TiCO4 (P63mc)

This crystal was derived from SiO2 (P63/mmc) by replacing Si by Ti, then replacing 50% of the Ti by Sn in an ordered pattern, then replacing Sn by C.

We optimised the atoms and lattice with plane-wave PBEsol in VASP, keeping the symmetry. We then ran the hybrid HSE03 (VASP) on the result. For comparison we relaxed it with the machine-learned potential MACE-MPA-0+D3(BJ).

Computing times, on virtual CPUs of a shared server
Method | k-points | One run
PBEsol (VASP) | 5×5×3 | 1.9 min on 1 CPU
SCAN (VASP) | 5×5×3 | 4.9 min on 1 CPU
HSE03 (VASP) | 3×3×2 | 5 min on 4 CPUs
MACE-MPA-0+D3(BJ) | n/a | under 1 s on 1 CPU
One run is the wall time to compute the 12-atom cell from scratch, at fixed geometry with those k-points, plus any analysis of its bands, orbitals and charges, which differs between methods.

The formation energy's elemental references include diamond-cubic C. In PBEsol, the conduction edge lies off the points of symmetry and was only roughly located, which at times puts the electron mass 10% or more off.

The crystal is hexagonal (P63mc). Its primitive cell in extended XYZ format, in Å:
12
Lattice="-2.5887 4.4838 0 -2.5887 -4.4838 0 0 0 8.4234" pbc="T T T"
O -1.465 -2.144 0.067
O -1.465 2.144 4.278
O -2.589 0.197 4.278
O -2.589 -0.197 0.067
O -2.589 1.495 6.113
O -2.589 -1.495 1.901
O -3.713 2.144 4.278
O -3.713 -2.144 0.067
Ti -2.589 1.495 7.903
Ti -2.589 -1.495 3.691
C -2.589 -1.495 0.525
C -2.589 1.495 4.737

At 0 K, PBEsol finds it unstable, with imaginary vibration at the zone centre (down to 74i cm⁻¹).

Property | Method and value
Band gap (eV) | PBEsol gives 3.53, HSE03 gives 4.91
Formation energy (eV/atom) | PBEsol gives −2.058, MACE-MPA-0+D3(BJ) gives −2.029
Volume per atom (Å³) | PBEsol gives 16.30, MACE-MPA-0+D3(BJ) gives 16.32
Harmonic-mean electron mass (m_e) | PBEsol gives 2.748
Mean electronic permittivity | PBEsol gives 3.23

In PBEsol the gap is nearly direct; the valence edge is mainly O p; the conduction edge is mainly Ti d.